Relaxed structures: HfTiO4

Films of HfTiO4 with (010) faces were cut to different thicknesses. Each has the bulk's composition, and bare surfaces. Indices refer to the conventional cell of the ordered crystal (P21/m). The in-plane lattice was held at the bulk's, and all atoms relaxed.

The (010) surface of HfTiO4 (P21/m), 3.6 Å film, relaxed in PBE (VASP):
12
Lattice="6.9115 0.0019 0 -2.2671 5.6675 0 0 0 14.8208" pbc="T T F"
O 4.183 3.007 6.099
O 0.74 3.218 6.301
O 2.597 0.668 6.621
O 5.979 0.634 6.684
Ti 4.216 1.433 7.057
Hf 0.817 1.426 7.23
Hf 3.828 4.244 7.591
Ti 0.428 4.237 7.764
O -1.334 5.036 8.137
O 2.047 5.001 8.2
O 3.905 2.451 8.52
O 0.462 2.663 8.722

The (010) surface of HfTiO4 (P21/m), 5.5 Å film, relaxed in PBE (VASP):
18
Lattice="6.9115 0.0019 0 -2.2671 5.6675 0 0 0 16.6416" pbc="T T F"
O 5.776 0.907 5.891
O 2.477 0.958 5.906
Ti 4.159 1.597 6.446
O 4.012 3.381 6.37
Hf 0.682 1.318 6.654
O 0.04 3.235 6.755
O 4.375 1.824 8.321
O 1.683 2.188 8.321
Ti 0.737 3.814 8.321
Hf 3.924 3.963 8.321
O 2.198 4.898 8.321
O -1.787 5.632 8.321
O 0.04 3.235 9.887
Hf 0.682 1.318 9.988
Ti 4.159 1.597 10.196
O 4.012 3.381 10.271
O 2.477 0.958 10.735
O 5.776 0.907 10.75

The (010) surface of HfTiO4 (P21/m), 7.3 Å film, relaxed in PBE (VASP):
24
Lattice="6.9115 0.0019 0 -2.2671 5.6675 0 0 0 18.4624" pbc="T T F"
O 4.318 2.727 6.031
O 2.727 0.506 6.117
O 0.515 2.785 6.399
O 6.075 0.115 6.476
Ti 4.355 1.051 6.701
Hf 0.958 0.918 6.891
Hf 3.93 3.871 7.637
O 2.027 4.587 7.828
O -1.132 4.656 7.887
Ti 0.503 3.657 8.003
O 4.178 1.86 8.365
O 0.841 1.815 8.681
O 3.803 3.854 9.781
O 0.467 3.809 10.098
Ti 4.142 2.013 10.46
O 5.777 1.014 10.576
O 2.617 1.082 10.634
Hf 0.715 1.799 10.826
Hf 3.686 4.751 11.571
Ti 0.29 4.618 11.761
O -1.43 5.554 11.986
O 4.13 2.884 12.063
O 1.917 5.163 12.345
O 0.326 2.943 12.431
